Relaxed structures: TiIn2

Films of TiIn2 with (100) faces were cut to different thicknesses. Each has the bulk's composition, and bare surfaces. The in-plane lattice was held at the bulk's, and all atoms relaxed.

The (100) surface of TiIn2 (Cmmm), 4.2 Å film, relaxed in r2SCAN:
12
Lattice="13.1242 0 0 0 4.3417 0 0 0 15.1149" pbc="T T F"
In 6.562 0 5.905
In 3.99 2.171 6.214
In 9.135 2.171 6.214
In 0 2.171 6.74
Ti 2 0 7.2
Ti 11.124 0 7.2
Ti 4.562 0 7.915
Ti 8.562 0 7.915
In 6.562 2.171 8.375
In 2.573 2.171 8.901
In 10.552 2.171 8.901
In 0 0 9.21

The (100) surface of TiIn2 (Cmmm), 4.2 Å film, relaxed in PBEsol:
12
Lattice="13.063 0 0 0 4.2893 0 0 0 15.1149" pbc="T T F"
In 6.532 0 5.923
In 3.936 2.145 6.198
In 9.127 2.145 6.198
In 0 2.145 6.724
Ti 2.005 0 7.207
Ti 11.058 0 7.207
Ti 4.526 0 7.908
Ti 8.537 0 7.908
In 6.532 2.145 8.391
In 2.596 2.145 8.917
In 10.467 2.145 8.917
In 0 0 9.192

The (100) surface of TiIn2 (Cmmm), 6.3 Å film, relaxed in r2SCAN:
18
Lattice="13.1242 0 0 0 4.3417 0 0 0 17.2298" pbc="T T F"
In 0 2.171 6.206
In 4.206 2.171 6.344
In 8.918 2.171 6.344
In 6.562 0 6.361
Ti 2.209 0 6.733
Ti 10.915 0 6.733
In 0 0 8.615
Ti 4.389 0 8.615
Ti 8.736 0 8.615
In 2.25 2.171 8.615
In 6.562 2.171 8.615
In 10.874 2.171 8.615
Ti 2.209 0 10.497
Ti 10.915 0 10.497
In 6.562 0 10.869
In 4.206 2.171 10.886
In 8.918 2.171 10.886
In 0 2.171 11.024

The (100) surface of TiIn2 (Cmmm), 6.3 Å film, relaxed in PBEsol:
18
Lattice="13.063 0 0 0 4.2893 0 0 0 17.2298" pbc="T T F"
In 0 2.145 6.221
In 6.532 0 6.371
In 4.187 2.145 6.364
In 8.876 2.145 6.364
Ti 2.2 0 6.758
Ti 10.864 0 6.758
In 0 0 8.615
Ti 4.363 0 8.615
Ti 8.7 0 8.615
In 2.233 2.145 8.615
In 6.532 2.145 8.615
In 10.83 2.145 8.615
Ti 2.2 0 10.472
Ti 10.864 0 10.472
In 6.532 0 10.858
In 4.187 2.145 10.865
In 8.876 2.145 10.865
In 0 2.145 11.009
